Relaxed structures: PdCoO2

The amount of Bi in PdCoO2 was varied, by putting it in place of one Co atom in cells of 28 and 16 atoms. In each cell the atoms and the lattice relaxed.

PdCoO2 (R-3m), relaxed in BLYP (SIESTA):
{"group": "R-3m", "cell": {"a": 2.906, "c": 18.12}, "sites": [["Co", "3a", 0, 0, 0], ["O", "6c", 0, 0, 0.387], ["Pd", "3b", 0, 0, 0.5]]}

Bi substituting for Co in PdCoO2 (R-3m), 14.3% Bi, relaxed in r2SCAN (our DFT code):
{"group": "R-3", "cell": {"a": 7.702, "c": 17.993}, "sites": [["Bi", "3a", 0, 0, 0], ["Co", "18f", 0.0403, 0.812, 0.6664], ["O", "6c", 0, 0, 0.3873], ["O", "18f", 0.0452, 0.8094, 0.2806], ["O", "18f", 0.0542, 0.7799, 0.0582], ["Pd", "3b", 0, 0, 0.5], ["Pd", "18f", 0.0477, 0.7981, 0.1693]]}

Bi substituting for Co in PdCoO2 (R-3m), 14.3% Bi, relaxed in PBEsol (our DFT code):
{"group": "R-3", "cell": {"a": 7.675, "c": 17.847}, "sites": [["Bi", "3a", 0, 0, 0], ["Co", "18f", 0.0403, 0.2284, 0.6663], ["O", "6c", 0, 0, 0.3874], ["O", "18f", 0.0454, 0.2359, 0.2803], ["O", "18f", 0.0546, 0.2756, 0.058], ["Pd", "3b", 0, 0, 0.5], ["Pd", "18f", 0.0483, 0.249, 0.1693]]}

Bi substituting for Co in PdCoO2 (R-3m), 14.3% Bi, relaxed in HSE06 (our DFT code):
{"group": "R-3", "cell": {"a": 7.726, "c": 17.815}, "sites": [["Bi", "3a", 0, 0, 0], ["Co", "18f", 0.0397, 0.2276, 0.6664], ["O", "6c", 0, 0, 0.3874], ["O", "18f", 0.0448, 0.2357, 0.2806], ["O", "18f", 0.0536, 0.4421, 0.7254], ["Pd", "3b", 0, 0, 0.5], ["Pd", "18f", 0.0475, 0.2517, 0.1691]]}

Bi substituting for Co in PdCoO2 (R-3m), 14.3% Bi, relaxed in BLYP (SIESTA):
{"group": "R-3", "cell": {"a": 7.962, "c": 18.322}, "sites": [["Bi", "3a", 0, 0, 0], ["Co", "18f", 0.0398, 0.8122, 0.6666], ["O", "6c", 0, 0, 0.3864], ["O", "18f", 0.0459, 0.8095, 0.2805], ["O", "18f", 0.0552, 0.7778, 0.0574], ["Pd", "3b", 0, 0, 0.5], ["Pd", "18f", 0.0487, 0.7973, 0.1691]]}

Bi substituting for Co in PdCoO2 (R-3m), 25% Bi, relaxed in r2SCAN (our DFT code):
{"group": "R-3m", "cell": {"a": 5.969, "c": 18.095}, "sites": [["Bi", "3a", 0, 0, 0], ["Co", "9e", 0, 0.5, 0], ["O", "6c", 0, 0, 0.3875], ["O", "18h", 0.0422, 0.5211, 0.3895], ["Pd", "3b", 0, 0, 0.5], ["Pd", "9d", 0, 0.5, 0.5]]}

Bi substituting for Co in PdCoO2 (R-3m), 25% Bi, relaxed in PBEsol (our DFT code):
{"group": "R-3m", "cell": {"a": 5.957, "c": 17.901}, "sites": [["Bi", "3a", 0, 0, 0], ["Co", "9e", 0, 0.5, 0], ["O", "6c", 0, 0, 0.3879], ["O", "18h", 0.0447, 0.5223, 0.3896], ["Pd", "3b", 0, 0, 0.5], ["Pd", "9d", 0, 0.5, 0.5]]}

Bi substituting for Co in PdCoO2 (R-3m), 25% Bi, relaxed in HSE06 (our DFT code):
{"group": "R-3m", "cell": {"a": 5.999, "c": 17.879}, "sites": [["Bi", "3a", 0, 0, 0], ["Co", "9e", 0, 0.5, 0], ["O", "6c", 0, 0, 0.3873], ["O", "18h", 0.0463, 0.5231, 0.3897], ["Pd", "3b", 0, 0, 0.5], ["Pd", "9d", 0, 0.5, 0.5]]}

Bi substituting for Co in PdCoO2 (R-3m), 25% Bi, relaxed in BLYP (SIESTA):
{"group": "R-3m", "cell": {"a": 6.199, "c": 18.37}, "sites": [["Bi", "3a", 0, 0, 0], ["Co", "9e", 0, 0.5, 0], ["O", "6c", 0, 0, 0.3879], ["O", "18h", 0.0462, 0.5231, 0.3889], ["Pd", "3b", 0, 0, 0.5], ["Pd", "9d", 0, 0.5, 0.5]]}
